Relaxed structures: AuAlCl4

In AuAlCl4, every Al atom was replaced by Ga or In. Each began in the structure of AuAlCl4, and the atoms and the lattice relaxed within its symmetry.

AuAlCl4 (C2/m), unstable to distortion according to a learned potential, relaxed in PBE+D3(BJ) (GPAW):
{"group": "C2/m", "cell": {"a": 11.611, "b": 3.455, "c": 7.053, "beta": 102.35}, "sites": [["Al", "2a", 0, 0, 0], ["Au", "2d", 0, 0.5, 0.5], ["Cl", "4i", 0.1148, 0, 0.3121], ["Cl", "4i", 0.1207, 0.5, 0.9195]]}

AuGaCl4 (C2/m), held on the lattice of AuAlCl4, relaxed in PBE+D3(BJ) (GPAW):
{"group": "C2/m", "cell": {"a": 11.609, "b": 3.455, "c": 7.054, "beta": 102.28}, "sites": [["Au", "2d", 0, 0.5, 0.5], ["Cl", "4i", 0.1189, 0, 0.3177], ["Cl", "4i", 0.1237, 0.5, 0.9111], ["Ga", "2a", 0, 0, 0]]}
